Relaxed structures: Pb4SnSe2Te3

Films of Pb4SnSe2Te3 with (100) faces were cut to different thicknesses. Each has the bulk's composition, and bare surfaces. The in-plane lattice was held at the bulk's, and all atoms relaxed.

The (100) surface of Pb4SnSe2Te3 (I4mm), 4.4 Å film, relaxed in HSE06:
20
Lattice="32.0331 0 0 0 4.494 0 0 0 15.2221" pbc="T T F"
Te 16.134 2.247 5.549
Pb 19.272 2.247 5.724
Pb 12.606 2.247 5.816
Te 9.509 2.247 6.208
Te 22.676 2.247 6.32
Pb 25.78 2.247 7.038
Sn 6.008 2.247 7.086
Se 12.98 0 7.525
Pb 15.912 0 7.543
Se 19.291 0 7.466
Se 28.996 2.247 7.697
Pb 31.928 2.247 7.679
Se 3.274 2.247 7.756
Sn 22.025 0 8.137
Pb 9.763 0 8.184
Te 6.659 0 8.902
Te 25.525 0 9.014
Pb 28.622 0 9.406
Pb 3.255 0 9.498
Te 0.117 0 9.673

The (100) surface of Pb4SnSe2Te3 (I4mm), 4.4 Å film, relaxed in PBEsol:
20
Lattice="31.3996 0 0 0 4.4439 0 0 0 15.2221" pbc="T T F"
Te 15.697 2.222 5.551
Pb 18.9 2.222 5.859
Pb 12.425 2.222 6.074
Te 22.176 2.222 6.16
Te 9.213 2.222 6.282
Pb 25.32 2.222 6.976
Sn 6.041 2.222 7.173
Se 28.384 2.222 7.409
Pb 15.707 0 7.569
Se 18.835 0 7.608
Se 3.135 2.222 7.614
Pb 0.007 2.222 7.653
Se 12.684 0 7.813
Sn 21.741 0 8.049
Pb 9.62 0 8.246
Te 24.913 0 8.94
Te 6.476 0 9.062
Pb 28.125 0 9.149
Pb 3.201 0 9.363
Te -0.003 0 9.671

The (100) surface of Pb4SnSe2Te3 (I4mm), 4.4 Å film, relaxed in r2SCAN:
20
Lattice="32.102 0 0 0 4.5016 0 0 0 15.2221" pbc="T T F"
Te 16.178 2.251 5.554
Pb 19.31 2.251 5.682
Pb 12.628 2.251 5.786
Te 9.542 2.251 6.211
Te 22.729 2.251 6.332
Pb 25.837 2.251 7.025
Sn 5.997 2.251 7.078
Se 19.336 0 7.429
Se 13.014 0 7.498
Pb 15.94 0 7.554
Se 29.065 2.251 7.724
Pb 31.991 2.251 7.668
Se 3.285 2.251 7.793
Sn 22.048 0 8.144
Pb 9.786 0 8.197
Te 6.678 0 8.89
Te 25.593 0 9.011
Pb 28.679 0 9.436
Pb 3.259 0 9.54
Te 0.127 0 9.668

The (100) surface of Pb4SnSe2Te3 (I4mm), 6.7 Å film, relaxed in HSE06:
30
Lattice="32.0331 0 0 0 4.494 0 0 0 17.4442" pbc="T T F"
Te 9.375 2.247 6.437
Te 15.798 2.247 6.439
Pb 0.384 2.247 6.548
Te 22.22 2.247 6.538
Pb 26.022 2.247 6.549
Sn 6.638 2.247 6.614
Se 2.997 2.247 6.67
Pb 12.995 2.247 6.742
Pb 19.402 2.247 6.726
Se 28.635 2.247 6.669
Pb 3.114 0 8.722
Te 6.367 0 8.722
Pb 9.643 0 8.722
Se 12.777 0 8.722
Pb 16.076 0 8.722
Se 19.18 0 8.722
Sn 22.303 0 8.722
Te 25.457 0 8.722
Pb 28.719 0 8.722
Te 31.914 0 8.722
Pb 12.995 2.247 10.702
Pb 19.402 2.247 10.719
Se 2.997 2.247 10.774
Sn 6.638 2.247 10.831
Se 28.635 2.247 10.775
Pb 0.384 2.247 10.897
Te 22.22 2.247 10.906
Pb 26.022 2.247 10.895
Te 9.375 2.247 11.007
Te 15.798 2.247 11.005

The (100) surface of Pb4SnSe2Te3 (I4mm), 6.7 Å film, relaxed in PBEsol:
30
Lattice="31.3996 0 0 0 4.4439 0 0 0 17.4442" pbc="T T F"
Te 9.195 2.222 6.457
Te 15.516 2.222 6.459
Pb 0.357 2.222 6.567
Sn 6.431 2.222 6.629
Te 21.821 2.222 6.573
Pb 25.491 2.222 6.562
Se 3.001 2.222 6.687
Pb 18.964 2.222 6.746
Se 28.131 2.222 6.691
Pb 12.684 2.222 6.766
Pb 3.079 0 8.722
Te 6.243 0 8.722
Pb 9.463 0 8.722
Se 12.532 0 8.722
Pb 15.742 0 8.722
Se 18.795 0 8.722
Sn 21.858 0 8.722
Te 24.955 0 8.722
Pb 28.159 0 8.722
Te 31.29 0 8.722
Pb 12.684 2.222 10.678
Pb 18.964 2.222 10.699
Se 3.001 2.222 10.757
Sn 6.431 2.222 10.815
Se 28.131 2.222 10.753
Pb 0.357 2.222 10.877
Te 21.821 2.222 10.871
Pb 25.491 2.222 10.883
Te 9.195 2.222 10.987
Te 15.516 2.222 10.986

The (100) surface of Pb4SnSe2Te3 (I4mm), 6.7 Å film, relaxed in r2SCAN:
30
Lattice="32.102 0 0 0 4.5016 0 0 0 17.4442" pbc="T T F"
Te 9.394 2.251 6.431
Te 15.833 2.251 6.437
Pb 0.369 2.251 6.536
Te 22.271 2.251 6.536
Pb 26.081 2.251 6.538
Sn 6.652 2.251 6.608
Se 2.99 2.251 6.671
Pb 13.019 2.251 6.74
Pb 19.439 2.251 6.721
Se 28.703 2.251 6.67
Pb 3.121 0 8.722
Te 6.372 0 8.722
Pb 9.676 0 8.722
Se 12.8 0 8.722
Pb 16.131 0 8.722
Se 19.221 0 8.722
Sn 22.372 0 8.722
Te 25.516 0 8.722
Pb 28.793 0 8.722
Te 31.977 0 8.722
Pb 13.019 2.251 10.704
Pb 19.439 2.251 10.723
Se 2.99 2.251 10.774
Sn 6.652 2.251 10.836
Se 28.703 2.251 10.775
Pb 0.369 2.251 10.908
Te 22.271 2.251 10.908
Pb 26.081 2.251 10.907
Te 9.394 2.251 11.013
Te 15.833 2.251 11.007

The (100) surface of Pb4SnSe2Te3 (I4mm), 8.9 Å film, relaxed in HSE06:
40
Lattice="32.0331 0 0 0 4.494 0 0 0 19.6663" pbc="T T F"
Te 16.12 2.247 5.744
Pb 19.181 2.247 6.13
Te 9.566 2.247 6.152
Pb 12.64 2.247 6.235
Te 22.647 2.247 6.188
Pb 25.732 2.247 6.679
Sn 5.963 2.247 6.871
Pb 31.85 2.247 7.1
Se 28.994 2.247 7.153
Se 3.254 2.247 7.27
Pb 15.969 0 7.797
Se 19.314 0 7.917
Se 12.955 0 8.014
Sn 22.292 0 8.118
Pb 9.662 0 8.177
Te 25.576 0 8.684
Te 6.536 0 8.756
Pb 28.776 0 8.953
Te 0.063 0 9.118
Pb 3.242 0 9.075
Te 16.08 2.247 10.548
Pb 19.259 2.247 10.592
Pb 12.759 2.247 10.713
Te 22.552 2.247 10.91
Te 9.56 2.247 10.982
Sn 6.275 2.247 11.548
Pb 25.678 2.247 11.49
Se 3.298 2.247 11.749
Se 28.972 2.247 11.652
Pb 31.985 2.247 11.869
Se 19.27 0 12.396
Se 12.977 0 12.514
Pb 15.833 0 12.566
Sn 21.98 0 12.795
Pb 9.716 0 12.987
Pb 28.656 0 13.431
Pb 3.164 0 13.536
Te 6.631 0 13.478
Te 25.583 0 13.515
Te 0.103 0 13.923

The (100) surface of Pb4SnSe2Te3 (I4mm), 8.9 Å film, relaxed in PBEsol:
40
Lattice="31.3996 0 0 0 4.4439 0 0 0 19.6663" pbc="T T F"
Te 15.728 2.222 5.7
Te 9.285 2.222 6.2
Te 22.169 2.222 6.166
Pb 18.818 2.222 6.274
Pb 12.426 2.222 6.402
Pb 25.294 2.222 6.76
Sn 5.966 2.222 7.018
Se 28.405 2.222 7.114
Se 3.15 2.222 7.242
Pb 31.338 2.222 7.247
Pb 15.698 0 7.781
Se 18.849 0 8.079
Sn 21.877 0 8.123
Pb 9.517 0 8.234
Se 12.671 0 8.2
Te 24.993 0 8.771
Pb 28.206 0 8.934
Te 6.411 0 8.95
Pb 3.18 0 9.069
Te 0.014 0 9.292
Te 15.714 2.222 10.374
Pb 18.88 2.222 10.598
Pb 12.507 2.222 10.732
Te 22.111 2.222 10.716
Te 9.293 2.222 10.895
Pb 25.217 2.222 11.432
Sn 6.177 2.222 11.543
Se 28.371 2.222 11.466
Se 3.149 2.222 11.588
Pb -0.002 2.222 11.885
Pb 15.638 0 12.419
Se 18.85 0 12.424
Se 12.705 0 12.552
Sn 21.666 0 12.649
Pb 9.594 0 12.906
Pb 28.126 0 13.265
Pb 3.118 0 13.392
Te 6.469 0 13.5
Te 24.984 0 13.467
Te 0.028 0 13.966

The (100) surface of Pb4SnSe2Te3 (I4mm), 8.9 Å film, relaxed in r2SCAN:
40
Lattice="32.102 0 0 0 4.5016 0 0 0 19.6663" pbc="T T F"
Te 16.159 2.251 5.741
Pb 19.221 2.251 6.113
Te 9.601 2.251 6.156
Pb 12.676 2.251 6.244
Te 22.699 2.251 6.182
Pb 25.793 2.251 6.652
Sn 5.954 2.251 6.846
Pb 31.912 2.251 7.091
Se 29.056 2.251 7.155
Se 3.252 2.251 7.289
Pb 16.006 0 7.804
Se 19.358 0 7.907
Se 12.993 0 8.029
Sn 22.336 0 8.113
Pb 9.685 0 8.187
Te 6.547 0 8.729
Te 25.633 0 8.666
Pb 28.831 0 8.962
Te 0.063 0 9.119
Pb 3.247 0 9.099
Te 16.114 2.251 10.548
Pb 19.298 2.251 10.568
Pb 12.78 2.251 10.705
Te 22.598 2.251 10.937
Te 9.582 2.251 11.001
Pb 25.736 2.251 11.479
Sn 6.285 2.251 11.553
Se 29.044 2.251 11.637
Se 3.307 2.251 11.759
Pb 32.057 2.251 11.862
Se 19.303 0 12.377
Se 13.005 0 12.511
Pb 15.861 0 12.575
Sn 22.005 0 12.821
Pb 9.742 0 13.014
Pb 28.727 0 13.423
Te 6.648 0 13.484
Te 25.652 0 13.51
Pb 3.17 0 13.553
Te 0.108 0 13.925
